Crystal record: Ni3PtAl4 (Pmmm)

Ni3PtAl4 was built from Ru3PtAl4 (Pmmm) by replacing Ru by Ni.

Our DFT code relaxed the cell in r2SCAN, with our DFT code's soft PAW datasets, plane waves to 500 eV, Gaussian smearing of 0.1 eV. A copy was also relaxed with the hybrid HSE06 (our DFT code) and PBEsol (our DFT code).

Computing times, on virtual CPUs of a shared Intel Xeon server
Method | k-points | One run
r2SCAN (our DFT code) | 12×8×4 | 2.2 min on 1 CPU
PBEsol (our DFT code) | 12×8×4 | 2.2 min on 1 CPU
r2SCAN (our DFT code, second run) | 12×8×4 | 3.6 min on 2 CPUs
HSE12s (our DFT code) | 10×7×3 | 3.4 min on 2 CPUs
HSE06 (our DFT code) | 10×7×3 | 2.9 min on 2 CPUs
RPA@r2SCAN (VASP) | n/a | not given
One run is the wall time to compute the 8-atom cell from scratch, at fixed geometry with those k-points, plus any analysis of its bands, orbitals and charges, which differs between methods. The RPA's time for a cell covers about twenty starts of its program, on the primitive cell and several k-meshes, which count as one run.

The properties listed below are for a state with no moment on Ni. HSE06 tends to make a metal's bands too wide and its moments too large, so a GGA is often nearer to measurement. The density of states is a broadened average over interpolated bands, and can be 20% or more from the value at the Fermi level itself.

The crystal is orthorhombic (Pmmm). Its primitive cell in JSON:
{"lattice_angstrom": [[2.9991, 0.0, 0.0], [0.0, 4.0878, 0.0], [0.0, 0.0, 8.1454]], "species": ["Al", "Al", "Al", "Al", "Ni", "Ni", "Ni", "Pt"], "fractional": [[0.5, 0.5, 0.0], [0.5, 0.5, 0.5], [0.5, 0.0, 0.237], [0.5, 0.0, 0.763], [0.0, 0.0, 0.0], [0.0, 0.5, 0.2487], [0.0, 0.5, 0.7513], [0.0, 0.0, 0.5]]}

Property | r2SCAN | HSE06 | PBEsol
Formation energy (eV/atom) | −0.743 | −0.808 | −0.728
Volume per atom (Å³) | 12.48 | 12.49 | 12.45
Bulk modulus (GPa) | n/a | n/a | 179
Density of states at E_F (states/eV per atom) | 0.34 | 0.24 | 0.36
Shear modulus (GPa) | n/a | n/a | 68
Debye temperature from elasticity (K) | n/a | n/a | 419

It has no band gap in r2SCAN, and the states at the Fermi level are mainly Ni d and Al p. It has none in HSE12s or HSE06 either.

At 0 K, r2SCAN finds no imaginary vibration at the zone centre. The RPA's numerical error is about 5 meV per atom in a crystal with a clear gap and 15 in one without, or at times three times that, so it doesn't resolve smaller differences. Its formation energies count from magnetic elements whose own energies can be 0.1 to 0.2 eV per atom off. In RPA@r2SCAN (VASP), at the r2SCAN geometry, this crystal's formation energy from the elements is −0.687 eV/atom.